Crystal record: NdCo2Al9 (P6/mmm)

The starting structure is that of EuCo2Al9 (P6/mmm), with Eu replaced by Nd.

Method
VASP relaxed the atoms and the lattice in PBE, with PBE PAW potentials (Al, Co, Nd_3), a 520 eV cutoff, Gaussian smearing of 0.1 eV and 4×4×7 k-points along the computed cell's own vectors. The spins are collinear and spin–orbit coupling is left out, so no moment has an orbital part. An atom's moment is the part within a sphere round it, so the atoms' moments needn't add up to the cell's.

Computing times, on virtual CPUs of a shared server
Method | k-points | Work | Runs | Total CPU time
PBE (VASP) | 4×4×7 | 1 cell of 12 atoms, relaxed | 6 | 2.5 h
A total includes any relaxation, mostly from another method's geometry, and further runs for band edges, spin states, other properties or references, whose cells and meshes can differ.

The 4f electrons of Nd are frozen in the core, as in Nd³⁺, so no computed moment includes theirs. By Hund's rules the free ion has 3.27 μB, from spin and orbit together, and a crystal's field can lower that. The PBE formation energy is against the pure elements, each relaxed by the same method, and has no fitted corrections. In a test on known compounds, such values lay typically 0.05 eV per atom from measured enthalpies, and over 0.18 in one case of ten. It doesn't show whether the crystal is stable against other compounds.

Structure
The crystal is hexagonal (P6/mmm). Its 12-atom cell in POSCAR format:
NdCo2Al9
1.0
7.8609 0 0
-3.9305 6.8078 0
0 0 3.8491
Al Co Nd
9 2 1
Direct
0.7886 0.5773 0.5
0.2114 0.7886 0.5
0.5773 0.7886 0.5
0.5 0 0
0.5 0.5 0
0 0.5 0
0.2114 0.4227 0.5
0.7886 0.2114 0.5
0.4227 0.2114 0.5
0.6667 0.3333 0
0.3333 0.6667 0
0 0 0

Spin moments in μB, without the 4f electrons of Nd, in the same order of atoms:
PBE: 0.00 0.00 0.00 0.00 0.00 0.00 0.00 0.00 0.00 0.00 0.00 0.00

Results
Net spin moment of the 12-atom cell, without the 4f electrons of Nd: PBE gives 0.00 μB
Formation energy: PBE gives −0.391 eV/atom
Volume: PBE gives 17.17 Å³ per atom

In PBE the state given has no atom with a moment of 0.1 μB or more, and no gap or one of under 0.1 eV. Its spins started with sizes of 2.5 μB on Co. The crystal was first relaxed from a start with parallel spins, and two other patterns of signs were then tried at that geometry. Both ended with much the same moments as the first. An order that wasn't tried may lie lower. The relaxation kept the symmetry of the atoms and their starting spins. Any distortions of under 0.02 Å were then averaged out.